Relaxed structures: MnIn2SnO6

Biaxial strain was applied to MnIn2SnO6 in the (10-10) plane. Positive strain is tensile. The atoms and the rest of the lattice relaxed, so that the only stress is the imposed one.

MnIn2SnO6 (R3), spin-polarized, relaxed in r2SCAN (VASP):
{"group": "R3", "cell": {"a": 5.45, "c": 14.484}, "sites": [["In", "3a", 0, 0, 0.2162], ["In", "3a", 0, 0, 0.7197], ["Mn", "3a", 0, 0, 0.9994], ["O", "9b", 0.0035, 0.7107, 0.6073], ["O", "9b", 0.0177, 0.3692, 0.7775], ["Sn", "3a", 0, 0, 0.5093]]}

MnIn2SnO6 (R3), -1.5% biaxial strain in the (10-10) plane, spin-polarized, relaxed in r2SCAN (VASP):
10
Lattice="2.6839 -4.7596 1.6064 -2.6842 -4.7596 1.6069 0.0003 -4.7483 -3.1807" pbc="T T T"
Mn 0.01 -4.763 -3.162
O -1.04 -7.938 -1.487
O 0.759 -5.599 -1.378
O 1.798 -7.947 -0.162
In 0.009 -11.168 0.007
Sn -0.002 -7.011 0.023
O -1.578 -5.6 0.03
In -0.01 -3.983 0.004
O 0.798 -5.606 1.392
O -0.743 -7.93 1.696

MnIn2SnO6 (R3), -1.5% biaxial strain in the (10-10) plane, spin-polarized, relaxed in PBEsol (VASP):
10
Lattice="2.6816 -4.7377 1.6141 -2.681 -4.7377 1.613 -0.0006 -4.7197 -3.1745" pbc="T T T"
Mn 0.009 -4.72 -3.155
O -1.066 -7.92 -1.471
O 0.739 -5.566 -1.389
O 1.804 -7.926 -0.175
In 0.01 -11.089 0.022
Sn -0.002 -6.987 0.032
In -0.01 -3.949 0.007
O -1.589 -5.565 0.066
O 0.834 -5.574 1.398
O -0.73 -7.901 1.722

MnIn2SnO6 (R3), +1.5% biaxial strain in the (10-10) plane, spin-polarized, relaxed in r2SCAN (VASP):
10
Lattice="2.7657 -4.8961 1.5378 -2.7659 -4.8961 1.5381 0.0002 -4.9101 -3.1179" pbc="T T T"
O -1.066 -8.165 -1.495
O 0.799 -5.778 -1.39
O 1.832 -8.156 -0.18
In -0.008 -11.54 -0.016
Sn 0.001 -7.205 -0.027
O -1.596 -5.779 -0.002
In 0.008 -4.135 -0.006
O 0.814 -5.77 1.336
Mn 2.757 -4.905 1.518
O -0.777 -8.172 1.615

MnIn2SnO6 (R3), +1.5% biaxial strain in the (10-10) plane, spin-polarized, relaxed in PBEsol (VASP):
10
Lattice="2.7622 -4.8693 1.5276 -2.7637 -4.8693 1.5302 0.0015 -4.8889 -3.1175" pbc="T T T"
O -1.087 -8.139 -1.497
O 0.778 -5.743 -1.424
O 1.839 -8.131 -0.212
In -0.009 -11.46 -0.029
Sn 0.001 -7.18 -0.036
O -1.606 -5.744 0.022
In 0.008 -4.104 -0.009
O 0.841 -5.734 1.32
O -0.759 -8.155 1.623
Mn -0.008 -9.728 3.037

MnIn2SnO6 (R3), +3% biaxial strain in the (10-10) plane, spin-polarized, relaxed in r2SCAN (VASP):
10
Lattice="2.806 -4.9629 1.4997 -2.8072 -4.9629 1.5017 0.0011 -4.9938 -3.0958" pbc="T T T"
O -1.073 -8.278 -1.509
O 0.818 -5.867 -1.404
O 1.85 -8.258 -0.193
Sn 0.002 -7.3 -0.06
In -0.015 -11.726 -0.04
O -1.607 -5.87 -0.025
In 0.015 -4.209 -0.013
O 0.818 -5.851 1.302
O -0.791 -8.292 1.57
Mn -0.018 -9.94 2.959

MnIn2SnO6 (R3), +3% biaxial strain in the (10-10) plane, spin-polarized, relaxed in PBEsol (VASP):
10
Lattice="2.8021 -4.9355 1.4865 -2.8055 -4.9355 1.4926 0.0035 -4.9729 -3.0952" pbc="T T T"
O -1.096 -8.252 -1.512
O 0.797 -5.833 -1.441
O 1.855 -8.233 -0.228
In -0.017 -11.646 -0.057
Sn 0.002 -7.275 -0.071
O -1.618 -5.834 -0.001
In 0.015 -4.179 -0.017
O 0.846 -5.814 1.283
O -0.773 -8.277 1.574
Mn -0.014 -9.861 2.937

MnIn2SnO6 (R3), +3% biaxial strain in the (10-10) plane, other dimensions held, spin-polarized, relaxed in r2SCAN (VASP):
10
Lattice="2.8066 -4.9732 1.5732 -2.8066 -4.9732 1.5732 0 -4.9732 -3.1464" pbc="T T T"
O -1.066 -8.267 -1.496
O 0.813 -5.863 -1.381
O 1.86 -8.26 -0.148
In -0.008 -11.729 0.017
Sn 0.002 -7.302 -0.006
O -1.617 -5.867 0.006
In 0.009 -4.202 0.004
O 0.81 -5.861 1.374
Mn 2.796 -5.004 1.553
O -0.792 -8.285 1.651

MnIn2SnO6 (R3), +3% biaxial strain in the (10-10) plane, other dimensions held, spin-polarized, relaxed in PBEsol (VASP):
10
Lattice="2.8038 -4.9479 1.5716 -2.8038 -4.9479 1.5716 0 -4.9479 -3.1433" pbc="T T T"
O -1.086 -8.236 -1.492
O 0.794 -5.826 -1.407
O 1.867 -8.235 -0.169
In -0.008 -11.654 0.018
Sn 0.002 -7.275 -0.005
O -1.629 -5.83 0.035
In 0.009 -4.172 0.005
O 0.835 -5.824 1.368
Mn 2.795 -4.964 1.552
O -0.776 -8.264 1.668
